Relaxed structures: GeSe2

Films of GeSe2 with (010) faces were cut to different thicknesses. Each has the bulk's composition, and bare surfaces. The in-plane lattice was held at the bulk's, and all atoms relaxed.

GeSe2 (Fdd2), relaxed in LDA (GPAW):
{"group": "Fdd2", "cell": {"a": 12.246, "b": 23.233, "c": 6.88}, "sites": [["Ge", "8a", 0, 0, 0.0084], ["Ge", "16b", 0.1182, 0.1402, 0.9867], ["Se", "16b", 0.0436, 0.0766, 0.2222], ["Se", "16b", 0.0519, 0.1305, 0.6662], ["Se", "16b", 0.0831, 0.2346, 0.0927]]}

The (010) surface of GeSe2 (Fdd2), 9.7 Å film, relaxed in LDA (GPAW):
15
Lattice="6.8791 0 0 -3.4395 6.1236 0 0 0 21.054" pbc="T T F"
Se 1.111 3.071 5.804
Se 4.67 0.735 6.631
Se -2.433 5.397 6.618
Ge 0.053 1.396 7.136
Ge 2.186 4.735 7.136
Se -0.55 1.922 9.341
Se 2.805 4.198 9.334
Ge 1.129 3.062 10.527
Se 2.805 1.926 11.72
Se -0.55 4.202 11.713
Ge 2.186 1.389 13.918
Ge 0.053 4.728 13.918
Se 4.446 0.727 14.436
Se -2.209 5.389 14.423
Se 1.111 3.053 15.25

The (010) surface of GeSe2 (Fdd2), 15.5 Å film, relaxed in LDA (GPAW):
24
Lattice="6.8791 0 0 -3.4395 6.1236 0 0 0 26.8619" pbc="T T F"
Se -3.034 5.831 6.187
Se 0.285 3.521 6.299
Ge 1.968 4.876 7.334
Ge -0.187 1.56 7.58
Se 4.399 0.828 7.895
Se 3.354 3.727 8.857
Se 0.059 1.611 9.94
Ge 1.792 3.122 10.501
Se 0.92 5.258 11.081
Se 3.324 2.223 12.087
Ge 0.047 4.559 13.147
Se -0.415 2.24 13.225
Se -2.134 5.302 13.637
Ge 1.767 1.497 13.715
Se 1.604 5.284 14.775
Se 2.64 2.196 15.781
Ge 3.512 0.06 16.361
Se -1.66 4.673 16.922
Se 5.074 0.665 18.005
Se 2.679 3.89 18.967
Ge -1.907 4.622 19.281
Ge 3.688 1.814 19.528
Se 2.005 0.459 20.563
Se -1.314 2.769 20.674

The (010) surface of GeSe2 (Fdd2), 21.3 Å film, relaxed in LDA (GPAW):
33
Lattice="6.8791 0 0 -3.4395 6.1236 0 0 0 32.6698" pbc="T T F"
Se 0.54 3.544 6.246
Se -2.788 5.866 6.27
Ge 2.15 4.941 7.336
Ge -0.016 1.635 7.575
Se 4.56 0.904 7.812
Se 3.45 3.821 8.952
Se 0.099 1.754 9.941
Ge 1.804 3.281 10.533
Se 0.899 5.424 11.005
Se 3.237 2.431 12.237
Ge -0.138 4.759 13.007
Se -0.576 2.443 13.185
Se -2.368 5.462 13.267
Ge 1.565 1.602 13.695
Se 1.362 5.609 14.621
Se 2.07 2.015 15.956
Ge 3.257 0 16.335
Se -1.37 4.108 16.714
Se 4.802 0.515 18.049
Ge -1.875 4.522 18.974
Se 1.071 0.662 19.403
Se 2.864 3.681 19.485
Ge 3.302 1.365 19.662
Se -0.203 3.693 20.433
Se 4.338 0.7 21.664
Ge 5.244 2.843 22.137
Se 3.538 4.37 22.729
Se 0.011 2.303 23.718
Se 1.121 5.219 24.858
Ge 3.423 4.489 25.095
Ge 5.59 1.183 25.334
Se 0.651 0.258 26.4
Se 3.98 2.58 26.424
